Relaxed structures: Zn7S6Se

In Zn7S6Se, every Zn atom was replaced by Mg or Hg. Each began in the structure of Zn7S6Se, and the atoms and the lattice relaxed within its symmetry.

Zn7S6Se (Imm2), relaxed in LDA (CP2K):
{"group": "Imm2", "cell": {"a": 3.782, "b": 26.484, "c": 5.346}, "sites": [["S", "4d", 0, 0.1448, 0.7498], ["S", "4d", 0, 0.2856, 0.7507], ["S", "4d", 0, 0.4265, 0.7493], ["Se", "2a", 0, 0, 0.7509], ["Zn", "2b", 0, 0.5, 0.9781], ["Zn", "4d", 0, 0.0751, 0.0041], ["Zn", "4d", 0, 0.2152, 0.0031], ["Zn", "4d", 0, 0.3563, 0.0034]]}

Mg7S6Se (Imm2), relaxed in PBEsol (VASP):
{"group": "Imm2", "cell": {"a": 4.023, "b": 28.189, "c": 5.681}, "sites": [["Mg", "2b", 0, 0.5, 0.0223], ["Mg", "4d", 0, 0.075, 0.9964], ["Mg", "4d", 0, 0.2152, 0.9965], ["Mg", "4d", 0, 0.3562, 0.9965], ["S", "4d", 0, 0.1449, 0.2501], ["S", "4d", 0, 0.2856, 0.2491], ["S", "4d", 0, 0.4263, 0.2508], ["Se", "2a", 0, 0, 0.2489]]}

Mg7S6Se (Imm2), relaxed in LDA (CP2K):
{"group": "Imm2", "cell": {"a": 4.017, "b": 28.143, "c": 5.673}, "sites": [["Mg", "2b", 0, 0.5, 0.9798], ["Mg", "4d", 0, 0.0747, 0.004], ["Mg", "4d", 0, 0.2149, 0.0025], ["Mg", "4d", 0, 0.3561, 0.0032], ["S", "4d", 0, 0.1446, 0.7497], ["S", "4d", 0, 0.2855, 0.7504], ["S", "4d", 0, 0.4265, 0.7497], ["Se", "2a", 0, 0, 0.7511]]}

Hg7S6Se (Imm2), relaxed in PBEsol (VASP):
{"group": "Imm2", "cell": {"a": 4.189, "b": 29.331, "c": 5.923}, "sites": [["Hg", "2b", 0, 0.5, 0.9781], ["Hg", "4d", 0, 0.0747, 0.0017], ["Hg", "4d", 0, 0.2157, 0.0045], ["Hg", "4d", 0, 0.3568, 0.0044], ["S", "4d", 0, 0.145, 0.7502], ["S", "4d", 0, 0.2859, 0.7509], ["S", "4d", 0, 0.4267, 0.7487], ["Se", "2a", 0, 0, 0.7509]]}

Hg7S6Se (Imm2), relaxed in LDA (CP2K):
{"group": "Imm2", "cell": {"a": 4.15, "b": 29.042, "c": 5.863}, "sites": [["Hg", "2b", 0, 0.5, 0.0219], ["Hg", "4d", 0, 0.0747, 0.9987], ["Hg", "4d", 0, 0.2158, 0.9951], ["Hg", "4d", 0, 0.3569, 0.9953], ["S", "4d", 0, 0.1451, 0.2498], ["S", "4d", 0, 0.286, 0.2489], ["S", "4d", 0, 0.4267, 0.2516], ["Se", "2a", 0, 0, 0.2492]]}
